Relaxed structures: NiSi2

Films of NiSi2 with (111) faces were cut to different thicknesses. Each has the bulk's composition, and bare surfaces. The in-plane lattice was held at the bulk's, and all atoms relaxed.

The (111) surface of NiSi2 (Fm-3m), 18.9 Å film, relaxed in PBE (VASP):
18
Lattice="3.849 0 0 -1.9245 3.3334 0 0 0 30.2851" pbc="T T F"
Si 0 0 6.616
Ni 1.925 1.111 7.33
Si 0 2.222 8.04
Si 1.925 1.111 9.645
Ni 0 2.222 10.423
Si 0 0 11.215
Si 0 2.222 12.784
Ni 0 0 13.568
Si 1.925 1.111 14.36
Si 0 0 15.925
Ni 1.925 1.111 16.717
Si 0 2.222 17.502
Si 1.925 1.111 19.07
Ni 0 2.222 19.862
Si 0 0 20.64
Si 0 2.222 22.245
Ni 0 0 22.955
Si 1.925 1.111 23.669
